WCoCu (Imm2)

This crystal was derived from WCoPt (Imm2) by replacing Pt by Cu.

Structure relaxed by r2SCAN in our DFT code. Also run on that structure: RPA@r2SCAN (VASP). Relaxed separately: the hybrid HSE06 (our DFT code) and PBEsol (our DFT code).

Computing times, on virtual CPUs of a shared Intel Xeon server
Method | k-points | One run
r2SCAN (our DFT code) | 14×14×14 | 2.6 min on 1 CPU
PBEsol (our DFT code) | 14×14×14 | 1.7 min on 1 CPU
HISS (our DFT code) | 11×11×11 | 93 s on 4 CPUs
HSE06 (our DFT code) | 11×11×11 | 81 s on 4 CPUs
RPA@r2SCAN (VASP) | n/a | not given
One run is the wall time to compute the 3-atom cell from scratch, at fixed geometry with those k-points, plus any analysis of its bands, orbitals and charges, which differs between methods. The RPA's time for a cell covers about twenty starts of its program, on the primitive cell and several k-meshes, which count as one run.

The properties listed below are for a state with no moment on Co. The RPA's numerical error is about 5 meV per atom in a crystal with a clear gap and 15 in one without, or at times three times that, so it doesn't resolve smaller differences. Its formation energies count from magnetic elements whose own energies can be 0.1 to 0.2 eV per atom off. The Fermi velocity is from interpolated bands, which at times puts it 10 to 20% too low. HSE06 tends to make a metal's bands too wide and its moments too large, so a GGA is often nearer to measurement. The density of states is a broadened average over interpolated bands, and can be 20% or more from the value at the Fermi level itself.

Property | r2SCAN | HSE06 | PBEsol | RPA@r2SCAN
Formation energy (eV/atom) | 0.270 | 0.532 | 0.136 | 0.241
Volume per atom (Å³) | 12.36 | 12.30 | 12.24 | n/a
Bulk modulus (GPa) | n/a | n/a | 266 | n/a
Density of states at E_F (states/eV per atom) | 0.59 | 0.41 | 0.63 | n/a
Shear modulus (GPa) | n/a | n/a | 101 | n/a
Debye temperature from elasticity (K) | n/a | n/a | 390 | n/a
Highest phonon at Γ (cm⁻¹) | 266 | 272 | 267 | n/a
Mean Fermi velocity (10⁵ m/s) | 4.1 | 5.6 | 3.8 | n/a

It has no band gap in r2SCAN, and the states at the Fermi level are mainly Co d and W d. It has none in HISS or HSE06 either. The force field EAM has no result, as it relaxes the crystal to another structure.

At 0 K, r2SCAN finds no imaginary vibration at the zone centre. In r2SCAN it is unstable against its elements.

The crystal is orthorhombic (Imm2). Its primitive cell in POSCAR format:
WCoCu
1.0
0 0 2.6423
3.6487 0 0
-1.8244 3.8458 -1.3211
Co W Cu
1 1 1
Direct
0.6594 0.6594 0.3188
0.9932 0.9932 0.9863
0.3209 0.3209 0.6417